Trigonal MgCd5Se3Te3 from first principles

The starting structure is that of CdTe (F-43m), with 1/2 of the Te replaced by Se and 1/6 of the Cd replaced by Mg in one ordered arrangement.

Method
The geometry is from PBEsol (VASP, 450 eV cutoff) under symmetry constraints. Single-point runs followed with the hybrid HSE06@PBE (GPAW). Values from the machine-learned potential PET-OMAD-S follow a separate relaxation.

Computing times, on virtual CPUs of a shared server
Method | k-points | One run
PBEsol (VASP) | 7×7×1 | not given
TPSS (VASP) | 7×7×1 | not given
HSE06@PBE (GPAW) | 4×4×1 | 2.2 min on 4 CPUs
PET-OMAD-S | n/a | under 1 s on 1 CPU
One run is the wall time to compute the 12-atom cell from scratch, at fixed geometry with those k-points, plus any analysis of its bands, orbitals and charges, which differs between methods.

Spin-orbit coupling is left out of the properties listed below, though the crystal holds Te.

Properties
Property | PBEsol | HSE06@PBE | PET-OMAD-S
Band gap (eV) | 0.30 | 1.04 | n/a
Formation energy (eV/atom) | −0.527 | n/a | −0.532
Volume per atom (Å³) | 30.98 | n/a | 30.93
Bulk modulus (GPa) | n/a | n/a | 44

In PBEsol the gap is direct; the valence edge is mainly Te p; the conduction edge is mainly Cd s and Se s.

Stability
At 0 K, PET-OMAD-S finds no imaginary vibration in a supercell of 48 atoms.

Structure
data_MgCd5Se3Te3
_symmetry_space_group_name_H-M 'P3m1'
_symmetry_Int_Tables_number 156
_cell_length_a 4.442
_cell_length_b 4.442
_cell_length_c 21.756
_cell_angle_alpha 90
_cell_angle_beta 90
_cell_angle_gamma 120
loop_
_atom_site_label
_atom_site_fract_x
_atom_site_fract_y
_atom_site_fract_z
Mg1 0.3333 0.6667 0.671
Se1 0 0 0.1258
Se2 0.3333 0.6667 0.283
Se3 0.6667 0.3333 0.9686
Cd1 0 0 0.0042
Cd2 0.3333 0.6667 0.1614
Cd3 0.6667 0.3333 0.319
Cd4 0 0 0.4968
Cd5 0.6667 0.3333 0.8477
Te1 0.6667 0.3333 0.4482
Te2 0 0 0.6253
Te3 0.3333 0.6667 0.7989